Relaxed structures: Nb2CN

Films of Nb2CN with (11-20) faces were cut to different thicknesses. Each has the bulk's composition, and bare surfaces. The in-plane lattice was held at the bulk's, and all atoms relaxed.

The (11-20) surface of Nb2CN (P3m1), 4.6 Å film, relaxed in r2SCAN:
24
Lattice="10.6009 0 0 0 5.4129 0 0 0 16.0969" pbc="T T F"
C 5.352 2.712 6.46
N 10.569 2.669 6.476
Nb 1.191 1.024 6.649
Nb 4.051 1.006 6.644
C 2.6 4.834 6.589
N 7.999 0.582 6.663
Nb 9.43 4.291 6.735
Nb 6.577 4.475 6.657
N 0.031 0.047 8.048
C 5.31 0.009 8.048
Nb 9.235 1.635 8.048
Nb 6.527 1.772 8.048
C 2.629 1.886 8.048
N 7.864 3.528 8.048
Nb 4.044 3.707 8.048
Nb 1.332 3.773 8.048
N 7.999 0.582 9.434
Nb 1.191 1.024 9.448
Nb 9.43 4.291 9.361
Nb 6.577 4.475 9.44
Nb 4.051 1.006 9.453
C 2.6 4.834 9.508
C 5.352 2.712 9.637
N 10.569 2.669 9.621

The (11-20) surface of Nb2CN (P3m1), 4.6 Å film, relaxed in PBEsol:
24
Lattice="10.5737 0 0 0 5.3639 0 0 0 16.0969" pbc="T T F"
C 5.334 2.689 6.469
N 10.54 2.659 6.481
Nb 4.053 0.975 6.634
C 2.6 4.777 6.62
N 7.977 0.589 6.677
Nb 1.182 1.009 6.659
Nb 9.397 4.289 6.729
Nb 6.543 4.44 6.662
N 0.02 0.024 8.048
C 5.284 0.014 8.048
Nb 9.236 1.639 8.048
Nb 6.526 1.748 8.048
C 2.643 1.846 8.048
N 7.86 3.514 8.048
Nb 1.311 3.71 8.048
Nb 4.04 3.655 8.048
N 7.977 0.589 9.42
Nb 1.182 1.009 9.438
Nb 9.397 4.289 9.368
Nb 6.543 4.44 9.435
Nb 4.053 0.975 9.463
C 2.6 4.777 9.477
C 5.334 2.689 9.627
N 10.54 2.659 9.616

The (11-20) surface of Nb2CN (P3m1), 6.2 Å film, relaxed in r2SCAN:
32
Lattice="10.6009 0 0 0 5.4129 0 0 0 17.6454" pbc="T T F"
C 5.351 2.725 6.441
N 10.576 2.677 6.407
C 2.603 4.799 6.649
N 8.001 0.628 6.723
Nb 1.143 0.992 6.745
Nb 4.028 1.007 6.696
Nb 9.433 4.327 6.734
Nb 6.616 4.439 6.73
Nb 9.299 1.703 7.892
Nb 6.537 1.761 7.925
Nb 1.295 3.687 7.868
Nb 4.049 3.697 7.904
C 2.628 1.869 7.994
N 7.968 3.55 8.011
C 5.302 0.027 8.052
N 10.578 0.001 8.14
N 10.578 2.708 9.505
N 7.968 0.844 9.634
C 5.302 2.733 9.594
Nb 4.049 0.991 9.742
Nb 6.537 4.468 9.72
C 2.628 4.575 9.651
Nb 1.295 0.981 9.777
Nb 9.299 4.41 9.754
Nb 9.433 1.621 10.911
Nb 6.616 1.732 10.916
N 8.001 3.334 10.922
Nb 1.143 3.698 10.9
Nb 4.028 3.714 10.95
C 2.603 2.093 10.997
C 5.351 0.018 11.204
N 10.576 5.384 11.238

The (11-20) surface of Nb2CN (P3m1), 6.2 Å film, relaxed in PBEsol:
32
Lattice="10.5737 0 0 0 5.3639 0 0 0 17.6454" pbc="T T F"
N 10.545 2.665 6.447
C 5.329 2.694 6.451
N 7.976 0.622 6.746
Nb 4.032 0.982 6.698
Nb 6.58 4.407 6.735
C 2.6 4.75 6.675
Nb 1.157 0.988 6.754
Nb 9.388 4.316 6.772
Nb 6.523 1.748 7.946
Nb 9.287 1.703 7.93
Nb 1.284 3.644 7.904
Nb 4.044 3.646 7.929
C 2.635 1.837 8.012
N 7.931 3.521 8.024
C 5.284 0.02 8.065
N 10.57 0.005 8.124
N 10.57 2.687 9.521
N 7.931 0.839 9.622
C 5.284 2.702 9.58
C 2.635 4.519 9.633
Nb 1.284 0.962 9.741
Nb 4.044 0.964 9.717
Nb 6.523 4.43 9.699
Nb 9.287 4.385 9.715
Nb 9.388 1.634 10.874
Nb 6.58 1.725 10.91
N 7.976 3.304 10.899
Nb 1.157 3.669 10.891
Nb 4.032 3.664 10.947
C 2.6 2.069 10.971
C 5.329 0.012 11.195
N 10.545 5.347 11.199

The (11-20) surface of Nb2CN (P3m1), 7.7 Å film, relaxed in r2SCAN:
40
Lattice="10.6009 0 0 0 5.4129 0 0 0 19.1938" pbc="T T F"
N 10.59 2.666 6.393
C 5.364 2.725 6.459
Nb 4.029 1.002 6.631
C 2.598 4.793 6.61
N 8.011 0.652 6.721
Nb 1.144 0.981 6.678
Nb 9.445 4.3 6.691
Nb 6.629 4.452 6.684
Nb 6.543 1.75 7.925
Nb 9.278 1.724 7.875
Nb 1.298 3.698 7.887
Nb 4.035 3.718 7.922
C 5.289 0.027 7.984
C 2.642 1.839 7.995
N 10.578 0.016 8.078
N 7.93 3.595 8.078
N 8.041 0.848 9.597
Nb 1.228 0.936 9.597
Nb 4.093 0.941 9.597
C 5.33 2.714 9.597
N 10.552 2.659 9.597
Nb 9.363 4.436 9.597
C 2.6 4.538 9.597
Nb 6.505 4.483 9.597
N 10.578 0.016 11.116
N 7.93 3.595 11.116
C 5.289 0.027 11.21
C 2.642 1.839 11.199
Nb 6.543 1.75 11.269
Nb 9.278 1.724 11.319
Nb 1.298 3.698 11.307
Nb 4.035 3.718 11.272
N 8.011 0.652 12.473
Nb 1.144 0.981 12.516
Nb 9.445 4.3 12.503
Nb 6.629 4.452 12.51
Nb 4.029 1.002 12.562
C 2.598 4.793 12.584
C 5.364 2.725 12.735
N 10.59 2.666 12.801

The (11-20) surface of Nb2CN (P3m1), 7.7 Å film, relaxed in PBEsol:
40
Lattice="10.5737 0 0 0 5.3639 0 0 0 19.1938" pbc="T T F"
N 10.551 2.66 6.42
C 5.341 2.694 6.475
Nb 4.031 0.976 6.65
C 2.591 4.747 6.649
N 7.987 0.641 6.744
Nb 1.153 0.982 6.696
Nb 9.403 4.297 6.719
Nb 6.595 4.416 6.7
Nb 6.534 1.736 7.947
Nb 9.275 1.711 7.915
Nb 1.278 3.653 7.933
Nb 4.031 3.659 7.948
C 5.277 0.019 8.007
C 2.637 1.815 8.019
N 10.563 0.011 8.072
N 7.922 3.565 8.087
Nb 1.219 0.921 9.597
Nb 4.082 0.925 9.597
N 8.004 0.854 9.597
N 10.522 2.644 9.597
C 5.313 2.685 9.597
Nb 6.489 4.448 9.597
Nb 9.342 4.424 9.597
C 2.604 4.484 9.597
N 10.563 0.011 11.122
N 7.922 3.565 11.107
C 5.277 0.019 11.187
Nb 6.534 1.736 11.247
C 2.637 1.815 11.175
Nb 4.031 3.659 11.245
Nb 9.275 1.711 11.279
Nb 1.278 3.653 11.261
N 7.987 0.641 12.45
Nb 1.153 0.982 12.498
Nb 4.031 0.976 12.544
Nb 9.403 4.297 12.475
Nb 6.595 4.416 12.494
C 2.591 4.747 12.545
C 5.341 2.694 12.719
N 10.551 2.66 12.774
